Relaxed structures: ZnSnSb2

Films of ZnSnSb2 with (11-20) faces were cut to different thicknesses. Each has the bulk's composition, and bare surfaces. Indices refer to the conventional cell of the ordered crystal (R3m). The in-plane lattice was held at the bulk's, and all atoms relaxed.

ZnSnSb2 (R3m), relaxed in PBEsol (VASP):
{"group": "R3m", "cell": {"a": 4.443, "c": 21.702}, "sites": [["Sb", "3a", 0, 0, 0.1367], ["Sb", "3a", 0, 0, 0.6154], ["Sn", "3a", 0, 0, 0.0076], ["Zn", "3a", 0, 0, 0.4902]]}

The (11-20) surface of ZnSnSb2 (R3m), 4.4 Å film, relaxed in PBEsol (VASP):
8
Lattice="7.6753 0.0001 0 -2.5718 7.2526 0 0 0 15.2215" pbc="T T F"
Sb 1.213 4.817 6.101
Sb 6.084 0.921 6.345
Sn -0.966 3.532 7.186
Zn 1.315 7.049 7.434
Zn 2.601 3.422 7.787
Sn -2.252 7.158 8.035
Sb 4.798 4.547 8.877
Sb 2.499 1.191 9.121

The (11-20) surface of ZnSnSb2 (R3m), 6.7 Å film, relaxed in PBEsol (VASP):
12
Lattice="7.6753 0.0001 0 -2.5718 7.2526 0 0 0 17.4429" pbc="T T F"
Sb 1.417 4.625 6.229
Sb 6.36 0.809 6.256
Sn -0.952 3.464 7.099
Zn 1.443 7.096 7.075
Sn 7.592 0.158 8.721
Sb 2.561 1.209 8.721
Zn 1.895 3.816 8.721
Sb 4.598 4.532 8.721
Sn -0.952 3.464 10.344
Zn 1.443 7.096 10.368
Sb 6.36 0.809 11.187
Sb 1.417 4.625 11.214

The (11-20) surface of ZnSnSb2 (R3m), 8.9 Å film, relaxed in PBEsol (VASP):
16
Lattice="7.6753 0.0001 0 -2.5718 7.2526 0 0 0 19.6644" pbc="T T F"
Sb 1.431 4.623 6.133
Sb 6.344 0.807 6.283
Sn -0.917 3.497 6.974
Zn 1.454 7.039 7.13
Zn 2.127 3.696 8.543
Sn 0.017 0.102 8.668
Sb 4.772 4.5 8.722
Sb 2.634 1.121 8.839
Sb 1.348 4.747 10.825
Sb 6.058 0.873 10.942
Sn -1.269 3.728 10.996
Zn 3.413 0.07 11.121
Zn 2.74 3.412 12.535
Sn -2.203 7.124 12.691
Sb 5.058 4.433 13.382
Sb 2.717 0.996 13.531
